Trigonal YAgCoF6 from first principles

The starting structure is that of LiZnInF6 (P321), with Zn replaced by Co, In replaced by Y, and Li replaced by Ag.

VASP relaxed the atoms and the lattice in PBE+U, with PBE PAW potentials (F, Co, Y_sv, Ag), a 520 eV cutoff, Gaussian smearing of 0.05 eV, U = 3.32 eV on Co d and 3×3×5 k-points along the computed cell's own vectors. r2SCAN was run once at that geometry, with no U, from the same starting spins. The spins are collinear and spin–orbit coupling is left out, so no moment has an orbital part. An atom's moment is the part within a sphere round it, so the atoms' moments needn't add up to the cell's. In a test, such moments on V to Ni lay typically 0.2 to 0.4 μB from measured ordered moments. In a test, a search of spin orders like the one below ended with antiparallel spins for three in four known antiferromagnets, and with parallel ones for seven in eight ferromagnets.

Computing times, on virtual CPUs of a shared Intel Xeon server
Method | k-points | Work | Runs | Total CPU time
PBE+U (VASP) | 3×3×5 | 1 cell of 27 atoms, relaxed | 3 | 4.9 h
r2SCAN (VASP) | 3×3×5 | 1 cell of 27 atoms, fixed geometry | 1 | 2.7 h
A total includes any relaxation, mostly from another method's geometry, and further runs for band edges, spin states, other properties or references, whose cells and meshes can differ.

The PBE+U formation energy is against the pure elements, each relaxed by the same method but with no U on Co. It includes the fitted corrections of Wang et al. (2021) that the Materials Project uses: −0.462 eV for each F and −1.638 eV for each Co. In a test on known compounds, such values lay typically 0.05 eV per atom from measured enthalpies, and over 0.18 in one case of ten. It doesn't show whether the crystal is stable against other compounds.

The crystal is trigonal, P321 (No. 150), with a = 9.680 Å, c = 5.042 Å. These and the sites are of the conventional cell, and the computed one has 27 atoms.

Element | Site | Position | Spin moment in PBE+U (μB) | Spin moment in r2SCAN (μB)
F | 6g | 0.1185, 0.5547, 0.2430 | 0.02 | 0.03
F | 6g | 0.0795, 0.2225, 0.2196 | 0.02 | 0.03
F | 6g | 0.4572, 0.1947, 0.2497 | 0.02 | 0.03
Co | 3e | 0, 0.3577, 0 | 2.80 | 2.78
Y | 1a | 0, 0, 0 | 0.01 | 0.00
Y | 2d | 1/3, 2/3, 0.4960 | 0.02 | 0.02
Ag | 3f | 0, 0.6952, 1/2 | 0.01 | 0.01

Property | Method and value
Net spin moment of the 27-atom cell | PBE+U gives 9.00 μB, r2SCAN gives 9.00 μB
Formation energy | PBE+U gives −2.981 eV/atom
Volume | PBE+U gives 15.16 Å³ per atom

In PBE+U the state given has parallel spins, and a gap at the computed k-points. Its spins started with sizes of 4 μB on Co. The crystal was first relaxed from a start with parallel spins, and one other pattern of signs was then tried at that geometry. The first state is the one given. The other had antiparallel spins that don't cancel, with a net moment of 3.00 μB for this cell, and lay within 1 meV per atom of Co of it, above or below. So small a difference leaves the true order open. The relaxation kept the symmetry of the atoms and their starting spins. Any distortions of under 0.02 Å were then averaged out.